Crystal record: Ti4CoNi7 (P2/m)

This crystal was derived from TiCo2 (Fd-3m) by replacing 87.5% of the Co by Ni in an ordered pattern.

Method
Structure relaxed by r2SCAN in our DFT code. Also run on that structure: PBEsol+SOC (VASP). Relaxed separately: the hybrid HSE06 (our DFT code) and PBEsol (our DFT code).

Computing times, on virtual CPUs of a shared AMD EPYC server
Method | k-points | One run
r2SCAN (our DFT code) | 7×7×5 | 2.5 min on 1 CPU
PBEsol (our DFT code) | 7×7×5 | 90 s on 1 CPU
PBEsol+SOC (VASP) | 7×7×5 | not given
TM (VASP) | 7×7×5 | not given
HSE06 (our DFT code) | 7×7×5 | 1.8 min on 8 CPUs
One run is the wall time to compute the 12-atom cell from scratch, at fixed geometry with those k-points, plus any analysis of its bands, orbitals and charges, which differs between methods.

The properties listed below are for a state with no moment on Co or Ni. HSE06 tends to make a metal's bands too wide and its moments too large, so a GGA is often nearer to measurement. The density of states is a broadened average over interpolated bands, and can be 20% or more from the value at the Fermi level itself.

Structure
The crystal is monoclinic, P2/m (No. 10), with a = 4.703 Å, b = 4.682 Å, c = 6.637 Å, β = 90.4°. Its sites are Ti 2n (0.248, 1/2, 0.623), 2m (0.750, 0, 0.129); Ni 4o (0.250, 0.250, 0.250), 1b (0, 1/2, 0), 1g (1/2, 0, 1/2), 1e (1/2, 1/2, 0); Co 1c (0, 0, 1/2).

Properties
Formation energy (eV/atom): r2SCAN gives −0.327, HSE06 gives −0.174, PBEsol gives −0.383
Volume per atom (Å³): r2SCAN gives 12.18, HSE06 gives 12.13, PBEsol gives 12.03
Bulk modulus (GPa): PBEsol gives 208
Density of states within 0.4 eV of E_F (states/eV per atom): r2SCAN gives 1.18, HSE06 gives 0.59, PBEsol gives 1.31, PBEsol+SOC gives 1.34
Shear modulus (GPa): PBEsol gives 106
Debye temperature from elasticity (K): PBEsol gives 540

It has no band gap in r2SCAN, and the states at the Fermi level are mainly Ti d and Ni d. It has none in HSE06 either. The force field EAM disagrees on the shear modulus, giving 67 GPa.

Stability
At 0 K, r2SCAN finds it unstable, with imaginary vibration at the zone centre (down to 58i cm⁻¹).